Relaxed structures: Cd4SSeTe2

The S and Te atoms of Cd4SSeTe2 were arranged in different patterns on the sites that they share. All patterns used one cell of 16 atoms with 6 of these sites, and the atoms and the lattice relaxed.

Cd4SSeTe2 (P3m1), P3m1 order with 20% unlike pairs, relaxed in PBE (VASP):
{"group": "P3m1", "cell": {"a": 4.487, "c": 14.663}, "sites": [["Cd", "1a", 0, 0, 0.5225], ["Cd", "1a", 0, 0, 0.9828], ["Cd", "1b", "1/3", "2/3", 0.2531], ["Cd", "1b", "1/3", "2/3", 0.7431], ["S", "1a", 0, 0, 0.6977], ["Se", "1b", "1/3", "2/3", 0.9267], ["Te", "1a", 0, 0, 0.1783], ["Te", "1b", "1/3", "2/3", 0.4475]]}

Cd4SSeTe2 (P3m1), P3m1 order with 40% unlike pairs, relaxed in PBE (VASP):
{"group": "P3m1", "cell": {"a": 4.484, "c": 14.69}, "sites": [["Cd", "1a", 0, 0, 0.2442], ["Cd", "1a", 0, 0, 0.7348], ["Cd", "1c", "2/3", "1/3", 0.0048], ["Cd", "1c", "2/3", "1/3", 0.514], ["S", "1a", 0, 0, 0.5601], ["Se", "1a", 0, 0, 0.0616], ["Te", "1c", "2/3", "1/3", 0.3189], ["Te", "1c", "2/3", "1/3", 0.8099]]}

Cd4SSeTe2 (P3m1), P3m1 order with 30% unlike pairs, relaxed in PBE (VASP):
{"group": "P3m1", "cell": {"a": 4.485, "c": 29.353}, "sites": [["Cd", "1a", 0, 0, 0.0057], ["Cd", "1a", 0, 0, 0.2357], ["Cd", "1a", 0, 0, 0.5053], ["Cd", "1a", 0, 0, 0.7601], ["Cd", "1b", "1/3", "2/3", 0.1254], ["Cd", "1b", "1/3", "2/3", 0.3703], ["Cd", "1b", "1/3", "2/3", 0.6251], ["Cd", "1b", "1/3", "2/3", 0.8705], ["S", "1a", 0, 0, 0.1482], ["S", "1b", "1/3", "2/3", 0.7831], ["Se", "1b", "1/3", "2/3", 0.0337], ["Se", "1b", "1/3", "2/3", 0.5337], ["Te", "1a", 0, 0, 0.4077], ["Te", "1a", 0, 0, 0.6624], ["Te", "1a", 0, 0, 0.9081], ["Te", "1b", "1/3", "2/3", 0.2732]]}

Cd4SSeTe2 (P3m1), P3m1 order with 10% unlike pairs, relaxed in PBE (VASP):
{"group": "P3m1", "cell": {"a": 4.489, "c": 29.298}, "sites": [["Cd", "1a", 0, 0, 0.1315], ["Cd", "1a", 0, 0, 0.3769], ["Cd", "1a", 0, 0, 0.607], ["Cd", "1a", 0, 0, 0.8764], ["Cd", "1c", "2/3", "1/3", 0.0116], ["Cd", "1c", "2/3", "1/3", 0.2667], ["Cd", "1c", "2/3", "1/3", 0.4872], ["Cd", "1c", "2/3", "1/3", 0.7417], ["S", "1a", 0, 0, 0.2891], ["S", "1c", "2/3", "1/3", 0.3993], ["Se", "1a", 0, 0, 0.0398], ["Se", "1a", 0, 0, 0.5153], ["Te", "1a", 0, 0, 0.779], ["Te", "1c", "2/3", "1/3", 0.1687], ["Te", "1c", "2/3", "1/3", 0.6443], ["Te", "1c", "2/3", "1/3", 0.9138]]}
